Relaxed structures: Zn5SeTe4

In Zn5SeTe4, one Zn atom in 20 (site 1 of 5) was replaced by Ag, Au or Hg. All runs used one cell of 40 atoms, in which the atoms and the lattice relaxed.

Ag substituting for Zn (site 1 of 5) in Zn5SeTe4 (R3m), 1 in 20, spin-polarized, relaxed in PBEsol:
{"group": "R3m", "cell": {"a": 8.452, "c": 52.097}, "sites": [["Ag", "3a", 0, 0, 0.6989], ["Se", "3a", 0, 0, 0.849], ["Se", "9b", 0.0012, 0.5006, 0.8501], ["Te", "3a", 0, 0, 0.0509], ["Te", "3a", 0, 0, 0.2484], ["Te", "3a", 0, 0, 0.4538], ["Te", "3a", 0, 0, 0.6475], ["Te", "9b", 0.0011, 0.5005, 0.6496], ["Te", "9b", 0.0063, 0.5032, 0.0519], ["Te", "9b", 0.1668, 0.3336, 0.7857], ["Te", "9b", 0.1678, 0.3356, 0.5807], ["Zn", "3a", 0, 0, 0.1013], ["Zn", "3a", 0, 0, 0.2988], ["Zn", "3a", 0, 0, 0.5041], ["Zn", "3a", 0, 0, 0.8958], ["Zn", "9b", 0.0009, 0.5005, 0.897], ["Zn", "9b", 0.0033, 0.5016, 0.1018], ["Zn", "9b", 0.1668, 0.3335, 0.631], ["Zn", "9b", 0.1672, 0.3344, 0.8363], ["Zn", "9b", 0.1673, 0.3346, 0.0332]]}

Au substituting for Zn (site 1 of 5) in Zn5SeTe4 (R3m), 1 in 20, spin-polarized, relaxed in PBEsol:
{"group": "R3m", "cell": {"a": 8.451, "c": 52.056}, "sites": [["Au", "3a", 0, 0, 0.3011], ["Se", "3a", 0, 0, 0.1508], ["Se", "9b", 0.1672, 0.3344, 0.4833], ["Te", "3a", 0, 0, 0.3522], ["Te", "3a", 0, 0, 0.5464], ["Te", "3a", 0, 0, 0.7517], ["Te", "3a", 0, 0, 0.949], ["Te", "9b", 0.0001, 0.5001, 0.5476], ["Te", "9b", 0.0018, 0.5009, 0.7525], ["Te", "9b", 0.167, 0.3341, 0.6838], ["Te", "9b", 0.1692, 0.3384, 0.2816], ["Zn", "3a", 0, 0, 0.104], ["Zn", "3a", 0, 0, 0.4961], ["Zn", "3a", 0, 0, 0.7013], ["Zn", "3a", 0, 0, 0.8986], ["Zn", "9b", 0.0005, 0.5003, 0.3001], ["Zn", "9b", 0.0007, 0.5004, 0.7022], ["Zn", "9b", 0.0009, 0.5005, 0.497], ["Zn", "9b", 0.1671, 0.3342, 0.4364], ["Zn", "9b", 0.168, 0.336, 0.2316]]}

Hg substituting for Zn (site 1 of 5) in Zn5SeTe4 (R3m), 1 in 20, relaxed in PBEsol:
{"group": "R3m", "cell": {"a": 8.5, "c": 51.952}, "sites": [["Hg", "3a", 0, 0, 0.3012], ["Se", "3a", 0, 0, 0.151], ["Se", "9b", 0.1671, 0.3343, 0.4833], ["Te", "3a", 0, 0, 0.3543], ["Te", "3a", 0, 0, 0.5464], ["Te", "3a", 0, 0, 0.7518], ["Te", "3a", 0, 0, 0.9492], ["Te", "9b", 0.0009, 0.5004, 0.5476], ["Te", "9b", 0.0023, 0.5011, 0.7528], ["Te", "9b", 0.1667, 0.3335, 0.6839], ["Te", "9b", 0.1736, 0.3472, 0.2813], ["Zn", "3a", 0, 0, 0.1041], ["Zn", "3a", 0, 0, 0.496], ["Zn", "3a", 0, 0, 0.7014], ["Zn", "3a", 0, 0, 0.8986], ["Zn", "9b", 0.0011, 0.5006, 0.4969], ["Zn", "9b", 0.0051, 0.5026, 0.7023], ["Zn", "9b", 0.1671, 0.3342, 0.4363], ["Zn", "9b", 0.1671, 0.3343, 0.6333], ["Zn", "9b", 0.1676, 0.3352, 0.231]]}

Hg substituting for Zn (site 1 of 5) in Zn5SeTe4 (R3m), 1 in 20, relaxed in r2SCAN+D3(BJ)-ATM:
{"group": "R3m", "cell": {"a": 8.522, "c": 52.117}, "sites": [["Hg", "3a", 0, 0, 0.6985], ["Se", "3a", 0, 0, 0.849], ["Se", "9b", 0.001, 0.5005, 0.85], ["Te", "3a", 0, 0, 0.0508], ["Te", "3a", 0, 0, 0.2482], ["Te", "3a", 0, 0, 0.4536], ["Te", "3a", 0, 0, 0.6455], ["Te", "9b", 0.0001, 0.5001, 0.6495], ["Te", "9b", 0.0136, 0.5068, 0.0521], ["Te", "9b", 0.1671, 0.3342, 0.7858], ["Te", "9b", 0.1679, 0.3357, 0.5805], ["Zn", "3a", 0, 0, 0.1014], ["Zn", "3a", 0, 0, 0.2986], ["Zn", "3a", 0, 0, 0.504], ["Zn", "3a", 0, 0, 0.8958], ["Zn", "9b", 0.0007, 0.5004, 0.7001], ["Zn", "9b", 0.0009, 0.5005, 0.897], ["Zn", "9b", 0.0018, 0.5009, 0.1024], ["Zn", "9b", 0.1673, 0.3345, 0.8364], ["Zn", "9b", 0.1695, 0.3389, 0.631]]}
